Cs5HBr4 (I4/mmm)

The starting structure is a calculated one from the Alexandria database (agm006086775).

The geometry is from HSE06 (our DFT code, 420 eV cutoff) under symmetry constraints. Single-point runs followed with r2SCAN+D3(BJ)+SOC (our DFT code) and the hybrid HISS+SOC (our DFT code). Values from r2SCAN (our DFT code) follow a separate relaxation.

Computing times, on virtual CPUs of a shared AMD EPYC server
Method | k-points | One run
HSE06 (our DFT code) | 5×5×5 | 29 s on 8 CPUs
r2SCAN (our DFT code) | 5×5×5 | 56 s on 1 CPU
r2SCAN+D3(BJ)+SOC (our DFT code) | 5×5×5 | 45 s on 2 CPUs
mBEEF (VASP) | 5×5×5 | not given
HISS+SOC (our DFT code) | 3×3×3 | 87 s on 6 CPUs
One run is the wall time to compute the 10-atom cell from scratch, at fixed geometry with those k-points, plus any analysis of its bands, orbitals and charges, which differs between methods. Semilocal runs correct the energies, forces and stresses of HISS+SOC (our DFT code) for a coarse k-mesh, and a single run's time leaves them out.

The formation energy's elemental references include the Br2 molecule. HISS is a doubly range-separated hybrid on PBE, with exact exchange only at middle range.

Property | HSE06 | r2SCAN | r2SCAN+D3(BJ)+SOC | HISS+SOC
Band gap (eV) | 3.64 | 3.19 | 3.16 | 4.01
Formation energy (eV/atom) | −1.593 | −1.726 | n/a | n/a
Volume per atom (Å³) | 47.50 | 46.91 | n/a | n/a
Harmonic-mean electron mass (m_e) | n/a | 0.533 | 0.534 | 0.530
Harmonic-mean hole mass (m_e) | n/a | 2.11 | 2.16 | 2.15

In HSE06 the gap is indirect.

At 0 K, PBEsol in our DFT code finds a vibration that is very soft or unstable.

The crystal is tetragonal (I4/mmm). Its primitive cell in extended XYZ format, in Å:
10
Lattice="0 -5.1397 0 -5.1397 0 0 2.5699 -2.5699 -17.9805" pbc="T T T"
H -2.57 -2.57 0
Br -2.57 -2.57 -14.451
Br 0 -5.14 -3.53
Br -2.57 -2.57 -7.108
Br 0 -5.14 -10.872
Cs 0 0 0
Cs -2.57 -2.57 -10.802
Cs 0 -5.14 -7.178
Cs -2.57 -2.57 -3.367
Cs 0 -5.14 -14.614